Relaxed structures: HfTiC2

In HfTiC2, every C atom was replaced by B, Si or Ge. Each began in the structure of HfTiC2, and the atoms and the lattice relaxed within its symmetry.

HfTiB2 (P4/mmm), relaxed in LDA (GPAW):
{"group": "P4/mmm", "cell": {"a": 3.271, "c": 4.614}, "sites": [["B", "1b", 0, 0, 0.5], ["B", "1c", 0.5, 0.5, 0], ["Hf", "1d", 0.5, 0.5, 0.5], ["Ti", "1a", 0, 0, 0]]}

HfTiB2 (P4/mmm), relaxed in r2SCAN (our DFT code):
{"group": "P4/mmm", "cell": {"a": 3.321, "c": 4.681}, "sites": [["B", "1b", 0, 0, 0.5], ["B", "1c", 0.5, 0.5, 0], ["Hf", "1d", 0.5, 0.5, 0.5], ["Ti", "1a", 0, 0, 0]]}

HfTiSi2 (P4/mmm), relaxed in PBEsol (our DFT code):
{"group": "P4/mmm", "cell": {"a": 3.665, "c": 5.18}, "sites": [["Hf", "1d", 0.5, 0.5, 0.5], ["Si", "1b", 0, 0, 0.5], ["Si", "1c", 0.5, 0.5, 0], ["Ti", "1a", 0, 0, 0]]}

HfTiSi2 (P4/mmm), relaxed in LDA (GPAW):
{"group": "P4/mmm", "cell": {"a": 3.639, "c": 5.143}, "sites": [["Hf", "1d", 0.5, 0.5, 0.5], ["Si", "1b", 0, 0, 0.5], ["Si", "1c", 0.5, 0.5, 0], ["Ti", "1a", 0, 0, 0]]}

HfTiSi2 (P4/mmm), relaxed in r2SCAN (our DFT code):
{"group": "P4/mmm", "cell": {"a": 3.701, "c": 5.231}, "sites": [["Hf", "1d", 0.5, 0.5, 0.5], ["Si", "1b", 0, 0, 0.5], ["Si", "1c", 0.5, 0.5, 0], ["Ti", "1a", 0, 0, 0]]}

HfTiGe2 (P4/mmm), relaxed in LDA (GPAW):
{"group": "P4/mmm", "cell": {"a": 3.69, "c": 5.214}, "sites": [["Ge", "1b", 0, 0, 0.5], ["Ge", "1c", 0.5, 0.5, 0], ["Hf", "1d", 0.5, 0.5, 0.5], ["Ti", "1a", 0, 0, 0]]}

HfTiGe2 (P4/mmm), relaxed in r2SCAN (our DFT code):
{"group": "P4/mmm", "cell": {"a": 3.757, "c": 5.308}, "sites": [["Ge", "1b", 0, 0, 0.5], ["Ge", "1c", 0.5, 0.5, 0], ["Hf", "1d", 0.5, 0.5, 0.5], ["Ti", "1a", 0, 0, 0]]}

HfTiB2 (P4/mmm), held on the lattice of HfTiC2, relaxed in PBEsol (our DFT code):
{"group": "P4/mmm", "cell": {"a": 3.163, "c": 4.457}, "sites": [["B", "1b", 0, 0, 0.5], ["B", "1c", 0.5, 0.5, 0], ["Hf", "1d", 0.5, 0.5, 0.5], ["Ti", "1a", 0, 0, 0]]}

HfTiB2 (P4/mmm), held on the lattice of HfTiC2, relaxed in LDA (GPAW):
{"group": "P4/mmm", "cell": {"a": 3.144, "c": 4.431}, "sites": [["B", "1b", 0, 0, 0.5], ["B", "1c", 0.5, 0.5, 0], ["Hf", "1d", 0.5, 0.5, 0.5], ["Ti", "1a", 0, 0, 0]]}

HfTiB2 (P4/mmm), held on the lattice of HfTiC2, relaxed in r2SCAN (our DFT code):
{"group": "P4/mmm", "cell": {"a": 3.187, "c": 4.491}, "sites": [["B", "1b", 0, 0, 0.5], ["B", "1c", 0.5, 0.5, 0], ["Hf", "1d", 0.5, 0.5, 0.5], ["Ti", "1a", 0, 0, 0]]}
